Relaxed structures: TiNbCN

In TiNbCN, every Nb atom was replaced by V, Mo or Hf. Each began in the structure of TiNbCN, and the atoms and the lattice relaxed within its symmetry.

TiNbCN (P4mm), relaxed in SOGGA (VASP):
{"group": "P4mm", "cell": {"a": 3.066, "c": 8.646}, "sites": [["C", "1a", 0, 0, 0.7496], ["C", "1b", 0.5, 0.5, 0.0006], ["N", "1a", 0, 0, 0.2505], ["N", "1b", 0.5, 0.5, 0.4989], ["Nb", "1b", 0.5, 0.5, 0.2468], ["Nb", "1b", 0.5, 0.5, 0.7517], ["Ti", "1a", 0, 0, 0.0002], ["Ti", "1a", 0, 0, 0.5016]]}

TiNbCN (P4mm), relaxed in HSE06 (our DFT code):
{"group": "P4mm", "cell": {"a": 3.08, "c": 8.661}, "sites": [["C", "1a", 0, 0, 0.7477], ["C", "1b", 0.5, 0.5, 0.0013], ["N", "1a", 0, 0, 0.2523], ["N", "1b", 0.5, 0.5, 0.4975], ["Nb", "1b", 0.5, 0.5, 0.2434], ["Nb", "1b", 0.5, 0.5, 0.7543], ["Ti", "1a", 0, 0, 0.5041], ["Ti", "1a", 0, 0, 0.9994]]}

TiNbCN (P4mm), relaxed in HSEsol+SOC (our DFT code):
{"group": "P4mm", "cell": {"a": 3.062, "c": 8.613}, "sites": [["C", "1a", 0, 0, 0.7482], ["C", "1b", 0.5, 0.5, 0.0011], ["N", "1a", 0, 0, 0.2517], ["N", "1b", 0.5, 0.5, 0.498], ["Nb", "1b", 0.5, 0.5, 0.245], ["Nb", "1b", 0.5, 0.5, 0.7531], ["Ti", "1a", 0, 0, 0], ["Ti", "1a", 0, 0, 0.5027]]}

TiVCN (P4mm), relaxed in PBEsol (our DFT code):
{"group": "P4mm", "cell": {"a": 2.951, "c": 8.341}, "sites": [["C", "1a", 0, 0, 0.7502], ["C", "1b", 0.5, 0.5, 0.9998], ["N", "1a", 0, 0, 0.2505], ["N", "1b", 0.5, 0.5, 0.4985], ["Ti", "1a", 0, 0, 0.0026], ["Ti", "1a", 0, 0, 0.4996], ["V", "1b", 0.5, 0.5, 0.2429], ["V", "1b", 0.5, 0.5, 0.7558]]}

TiVCN (P4mm), relaxed in SOGGA (VASP):
{"group": "P4mm", "cell": {"a": 2.945, "c": 8.326}, "sites": [["C", "1a", 0, 0, 0.7502], ["C", "1b", 0.5, 0.5, 0.9998], ["N", "1a", 0, 0, 0.2505], ["N", "1b", 0.5, 0.5, 0.4985], ["Ti", "1a", 0, 0, 0.0026], ["Ti", "1a", 0, 0, 0.4996], ["V", "1b", 0.5, 0.5, 0.2433], ["V", "1b", 0.5, 0.5, 0.7554]]}

TiVCN (P4mm), relaxed in HSE06 (our DFT code):
{"group": "P4mm", "cell": {"a": 2.957, "c": 8.329}, "sites": [["C", "1a", 0, 0, 0.7495], ["C", "1b", 0.5, 0.5, 0.9995], ["N", "1a", 0, 0, 0.2512], ["N", "1b", 0.5, 0.5, 0.4971], ["Ti", "1a", 0, 0, 0.0029], ["Ti", "1a", 0, 0, 0.5012], ["V", "1b", 0.5, 0.5, 0.2362], ["V", "1b", 0.5, 0.5, 0.7624]]}

TiVCN (P4mm), relaxed in HSEsol+SOC (our DFT code):
{"group": "P4mm", "cell": {"a": 2.939, "c": 8.27}, "sites": [["C", "1a", 0, 0, 0.7495], ["C", "1b", 0.5, 0.5, 0.9994], ["N", "1a", 0, 0, 0.2513], ["N", "1b", 0.5, 0.5, 0.4974], ["Ti", "1a", 0, 0, 0.0031], ["Ti", "1a", 0, 0, 0.5005], ["V", "1b", 0.5, 0.5, 0.2374], ["V", "1b", 0.5, 0.5, 0.7614]]}

TiMoCN (P4mm), unstable to distortion according to a learned potential, relaxed in PBEsol (our DFT code):
{"group": "P4mm", "cell": {"a": 3.021, "c": 8.58}, "sites": [["C", "1a", 0, 0, 0.7501], ["C", "1b", 0.5, 0.5, 0.9998], ["Mo", "1b", 0.5, 0.5, 0.2426], ["Mo", "1b", 0.5, 0.5, 0.7567], ["N", "1a", 0, 0, 0.2499], ["N", "1b", 0.5, 0.5, 0.4987], ["Ti", "1a", 0, 0, 0.0021], ["Ti", "1a", 0, 0, 0.5002]]}

TiMoCN (P4mm), unstable to distortion according to a learned potential, relaxed in SOGGA (VASP):
{"group": "P4mm", "cell": {"a": 3.014, "c": 8.562}, "sites": [["C", "1a", 0, 0, 0.7502], ["C", "1b", 0.5, 0.5, 0.9998], ["Mo", "1b", 0.5, 0.5, 0.2429], ["Mo", "1b", 0.5, 0.5, 0.7564], ["N", "1a", 0, 0, 0.2498], ["N", "1b", 0.5, 0.5, 0.4987], ["Ti", "1a", 0, 0, 0.002], ["Ti", "1a", 0, 0, 0.5002]]}

TiMoCN (P4mm), unstable to distortion according to a learned potential, relaxed in HSE06 (our DFT code):
{"group": "P4mm", "cell": {"a": 3.019, "c": 8.592}, "sites": [["C", "1a", 0, 0, 0.7498], ["C", "1b", 0.5, 0.5, 0.9993], ["Mo", "1b", 0.5, 0.5, 0.2411], ["Mo", "1b", 0.5, 0.5, 0.7587], ["N", "1a", 0, 0, 0.2501], ["N", "1b", 0.5, 0.5, 0.4985], ["Ti", "1a", 0, 0, 0.0024], ["Ti", "1a", 0, 0, 0.5001]]}

TiMoCN (P4mm), unstable to distortion according to a learned potential, relaxed in HSEsol+SOC (our DFT code):
{"group": "P4mm", "cell": {"a": 3.002, "c": 8.538}, "sites": [["C", "1a", 0, 0, 0.7498], ["C", "1b", 0.5, 0.5, 0.9994], ["Mo", "1b", 0.5, 0.5, 0.2422], ["Mo", "1b", 0.5, 0.5, 0.7577], ["N", "1a", 0, 0, 0.25], ["N", "1b", 0.5, 0.5, 0.4988], ["Ti", "1a", 0, 0, 0.0025], ["Ti", "1a", 0, 0, 0.4996]]}

TiHfCN (P4mm), relaxed in r2SCAN (our DFT code):
{"group": "P4mm", "cell": {"a": 3.147, "c": 8.928}, "sites": [["C", "1a", 0, 0, 0.7454], ["C", "1b", 0.5, 0.5, 0.002], ["Hf", "1b", 0.5, 0.5, 0.248], ["Hf", "1b", 0.5, 0.5, 0.7488], ["N", "1a", 0, 0, 0.2563], ["N", "1b", 0.5, 0.5, 0.4977], ["Ti", "1a", 0, 0, 0.5094], ["Ti", "1a", 0, 0, 0.9924]]}

TiHfCN (P4mm), relaxed in PBEsol (our DFT code):
{"group": "P4mm", "cell": {"a": 3.127, "c": 8.865}, "sites": [["C", "1a", 0, 0, 0.7459], ["C", "1b", 0.5, 0.5, 0.0016], ["Hf", "1b", 0.5, 0.5, 0.2487], ["Hf", "1b", 0.5, 0.5, 0.7485], ["N", "1a", 0, 0, 0.2556], ["N", "1b", 0.5, 0.5, 0.498], ["Ti", "1a", 0, 0, 0.5079], ["Ti", "1a", 0, 0, 0.9938]]}

TiHfCN (P4mm), relaxed in SOGGA (VASP):
{"group": "P4mm", "cell": {"a": 3.119, "c": 8.842}, "sites": [["C", "1a", 0, 0, 0.7459], ["C", "1b", 0.5, 0.5, 0.0017], ["Hf", "1b", 0.5, 0.5, 0.2491], ["Hf", "1b", 0.5, 0.5, 0.7482], ["N", "1a", 0, 0, 0.2556], ["N", "1b", 0.5, 0.5, 0.4979], ["Ti", "1a", 0, 0, 0.5076], ["Ti", "1a", 0, 0, 0.994]]}

TiHfCN (P4mm), relaxed in HSE06 (our DFT code):
{"group": "P4mm", "cell": {"a": 3.139, "c": 8.897}, "sites": [["C", "1a", 0, 0, 0.7446], ["C", "1b", 0.5, 0.5, 0.0017], ["Hf", "1b", 0.5, 0.5, 0.2486], ["Hf", "1b", 0.5, 0.5, 0.7486], ["N", "1a", 0, 0, 0.2568], ["N", "1b", 0.5, 0.5, 0.498], ["Ti", "1a", 0, 0, 0.5095], ["Ti", "1a", 0, 0, 0.9921]]}

TiHfCN (P4mm), relaxed in HSEsol+SOC (our DFT code):
{"group": "P4mm", "cell": {"a": 3.118, "c": 8.837}, "sites": [["C", "1a", 0, 0, 0.7447], ["C", "1b", 0.5, 0.5, 0.0017], ["Hf", "1b", 0.5, 0.5, 0.2488], ["Hf", "1b", 0.5, 0.5, 0.7485], ["N", "1a", 0, 0, 0.2566], ["N", "1b", 0.5, 0.5, 0.498], ["Ti", "1a", 0, 0, 0.5088], ["Ti", "1a", 0, 0, 0.9929]]}

TiMoCN (P4mm), held on the lattice of TiNbCN, relaxed in r2SCAN (our DFT code):
{"group": "P4mm", "cell": {"a": 3.095, "c": 8.728}, "sites": [["C", "1a", 0, 0, 0.7492], ["C", "1b", 0.5, 0.5, 0.9993], ["Mo", "1b", 0.5, 0.5, 0.2366], ["Mo", "1b", 0.5, 0.5, 0.7626], ["N", "1a", 0, 0, 0.2512], ["N", "1b", 0.5, 0.5, 0.4971], ["Ti", "1a", 0, 0, 0.0023], ["Ti", "1a", 0, 0, 0.5017]]}

TiMoCN (P4mm), held on the lattice of TiNbCN, relaxed in PBEsol (our DFT code):
{"group": "P4mm", "cell": {"a": 3.073, "c": 8.667}, "sites": [["C", "1a", 0, 0, 0.75], ["C", "1b", 0.5, 0.5, 0.9997], ["Mo", "1b", 0.5, 0.5, 0.2407], ["Mo", "1b", 0.5, 0.5, 0.7587], ["N", "1a", 0, 0, 0.25], ["N", "1b", 0.5, 0.5, 0.4982], ["Ti", "1a", 0, 0, 0.0025], ["Ti", "1a", 0, 0, 0.5002]]}

TiMoCN (P4mm), held on the lattice of TiNbCN, relaxed in SOGGA (VASP):
{"group": "P4mm", "cell": {"a": 3.065, "c": 8.647}, "sites": [["C", "1a", 0, 0, 0.7502], ["C", "1b", 0.5, 0.5, 0.9996], ["Mo", "1b", 0.5, 0.5, 0.241], ["Mo", "1b", 0.5, 0.5, 0.7581], ["N", "1a", 0, 0, 0.2499], ["N", "1b", 0.5, 0.5, 0.4983], ["Ti", "1a", 0, 0, 0.0024], ["Ti", "1a", 0, 0, 0.5005]]}

TiMoCN (P4mm), held on the lattice of TiNbCN, relaxed in HSE06 (our DFT code):
{"group": "P4mm", "cell": {"a": 3.079, "c": 8.662}, "sites": [["C", "1a", 0, 0, 0.75], ["C", "1b", 0.5, 0.5, 0.9991], ["Mo", "1b", 0.5, 0.5, 0.2389], ["Mo", "1b", 0.5, 0.5, 0.7608], ["N", "1a", 0, 0, 0.2499], ["N", "1b", 0.5, 0.5, 0.4982], ["Ti", "1a", 0, 0, 0.0026], ["Ti", "1a", 0, 0, 0.5005]]}

TiMoCN (P4mm), held on the lattice of TiNbCN, relaxed in HSEsol+SOC (our DFT code):
{"group": "P4mm", "cell": {"a": 3.062, "c": 8.615}, "sites": [["C", "1a", 0, 0, 0.75], ["C", "1b", 0.5, 0.5, 0.9992], ["Mo", "1b", 0.5, 0.5, 0.2403], ["Mo", "1b", 0.5, 0.5, 0.7596], ["N", "1a", 0, 0, 0.2498], ["N", "1b", 0.5, 0.5, 0.4984], ["Ti", "1a", 0, 0, 0.0027], ["Ti", "1a", 0, 0, 0.4999]]}
